Relaxed structures: In2Ga2Al3As7

In In2Ga2Al3As7, one As atom in 14 (site 3 of 4) was replaced by P or Sb. All runs used one cell of 28 atoms, in which the atoms and the lattice relaxed.

In2Ga2Al3As7 (Cm), relaxed in r2SCAN (VASP):
{"group": "Cm", "cell": {"a": 7.086, "b": 28.713, "c": 4.095, "beta": 125.3}, "sites": [["Al", "2a", 0.0038, 0.5, 0.0042], ["Al", "4b", 0.4996, 0.1458, 0.9995], ["As", "2a", 0.2367, 0.5, 0.737], ["As", "4b", 0.2376, 0.351, 0.7375], ["As", "4b", 0.2407, 0.2142, 0.7404], ["As", "4b", 0.2795, 0.0726, 0.7798], ["Ga", "4b", 0.4964, 0.2831, 0.996], ["In", "4b", 0.0009, 0.0742, 0.0012]]}

In2Ga2Al3As7 (Cm), relaxed in PBEsol (VASP):
{"group": "Cm", "cell": {"a": 7.077, "b": 28.692, "c": 4.094, "beta": 125.34}, "sites": [["Al", "2a", 0.4964, 0, 0.9965], ["Al", "4b", 0.0003, 0.3542, 0.0003], ["As", "2a", 0.2625, 0, 0.2626], ["As", "4b", 0.2216, 0.4274, 0.2216], ["As", "4b", 0.2598, 0.2857, 0.2598], ["As", "4b", 0.2615, 0.149, 0.2615], ["Ga", "4b", 0.003, 0.217, 0.0029], ["In", "4b", 0.4994, 0.4257, 0.9994]]}

P substituting for As (site 3 of 4) in In2Ga2Al3As7 (Cm), 1 in 14, relaxed in r2SCAN (VASP):
28
Lattice="-4.0863 0.0008 -5.7701 -4.0861 -0.0009 5.7699 2.0433 14.3076 2.883" pbc="T T T"
As -4.091 0.022 -4.252
Ga -2.042 8.1 -2.863
In -2.045 12.195 -2.887
P -6.13 2.081 -1.612
As -2.044 2.077 -1.613
As -2.043 6.124 -1.39
As -2.044 10.051 -1.37
In -4.126 2.124 -0.044
Ga -4.083 6.204 0.026
Ga -0.001 6.194 0.024
Al 0 10.134 0.005
Al -4.085 10.158 0.009
As -0.001 12.233 1.27
As -4.087 12.27 1.27
As -4.084 0.019 1.518
As -4.083 4.244 1.512
As -0.003 4.239 1.512
As -4.084 8.186 1.498
As 0.001 8.171 1.497
Al -6.131 0.003 2.856
Al -2.044 0.071 2.883
Al -2.043 4.104 2.906
Al -6.129 4.166 2.88
Ga -2.041 8.081 2.911
In -2.043 12.186 2.885
As -2.042 6.094 4.381
As -2.041 10.038 4.402
In -4.049 2.122 5.724

P substituting for As (site 3 of 4) in In2Ga2Al3As7 (Cm), 1 in 14, relaxed in PBEsol (VASP):
28
Lattice="-4.0856 0.0008 -5.7601 -4.0856 -0.0008 5.7601 2.0427 14.2991 2.8781" pbc="T T T"
As -4.09 0.023 -4.249
Ga -2.043 8.093 -2.86
In -2.044 12.187 -2.88
P -6.129 2.081 -1.6
As -2.044 2.077 -1.604
As -2.043 6.124 -1.384
As -2.044 10.044 -1.372
In -4.126 2.123 -0.044
Ga -4.084 6.203 0.022
Ga -0.002 6.194 0.021
Al 0 10.127 0.004
Al -4.085 10.153 0.009
As 0 12.225 1.275
As -4.085 12.265 1.274
As -4.082 0.019 1.51
As -4.082 4.242 1.504
As -0.005 4.237 1.505
As -4.085 8.178 1.498
As 0 8.163 1.498
Al -6.129 0.003 2.852
Al -2.043 0.076 2.881
Al -2.043 4.099 2.901
Al -6.129 4.165 2.873
Ga -2.042 8.072 2.902
In -2.041 12.177 2.882
As -2.043 6.092 4.376
As -2.041 10.03 4.389
In -4.047 2.122 5.715

Sb substituting for As (site 3 of 4) in In2Ga2Al3As7 (Cm), 1 in 14, relaxed in r2SCAN (VASP):
28
Lattice="-4.1162 -0.0022 -5.8113 -4.1159 0.0022 5.8111 2.0581 14.4682 2.9111" pbc="T T T"
Al -2.058 4.226 -2.887
Ga -2.057 8.19 -2.89
Sb -6.174 2.094 -1.617
As -2.058 2.101 -1.622
As -2.057 6.206 -1.399
As -2.056 10.145 -1.385
As -2.055 14.418 -1.369
Ga -4.119 6.285 0.011
Ga 0.005 6.305 0.013
Al -4.117 10.202 -0.012
In -4.031 2.149 0.085
In -0.085 2.151 0.088
As -4.117 12.274 1.287
As 0 12.361 1.283
As -4.121 4.349 1.529
As 0.005 4.36 1.529
As -4.116 8.256 1.503
As 0.001 8.288 1.503
Al -2.059 4.37 2.87
Ga -2.059 8.235 2.916
In -6.172 12.297 2.891
In -2.061 12.316 2.887
As -2.057 6.276 4.413
As -2.06 10.177 4.425
As -2.062 14.428 4.444
Al -4.115 10.256 5.807
Al -0.001 14.309 5.753
Al -4.116 14.463 5.806

Sb substituting for As (site 3 of 4) in In2Ga2Al3As7 (Cm), 1 in 14, relaxed in PBEsol (VASP):
28
Lattice="-4.1138 -0.0022 -5.7983 -4.1141 0.002 5.7985 2.0574 14.4536 2.9044" pbc="T T T"
Al -2.057 4.222 -2.881
Ga -2.056 8.178 -2.887
Sb -6.17 2.093 -1.613
As -2.056 2.1 -1.611
As -2.057 6.203 -1.393
As -2.055 10.133 -1.387
As -2.052 14.405 -1.371
Ga -4.118 6.281 0.007
Ga 0.003 6.301 0.009
Al -4.115 10.187 -0.014
In -4.03 2.149 0.086
In -0.082 2.15 0.088
As -4.113 12.259 1.291
As 0.002 12.348 1.286
As -4.121 4.345 1.52
As 0.006 4.356 1.519
As -4.114 8.242 1.504
As 0.001 8.274 1.503
Al -2.058 4.367 2.862
Ga -2.058 8.225 2.907
In -6.167 12.284 2.887
In -2.059 12.305 2.883
As -2.057 6.275 4.407
As -2.059 10.167 4.41
As -2.062 14.416 4.43
Al 0 14.294 5.741
Al -4.113 10.244 5.795
Al -4.114 14.449 5.796
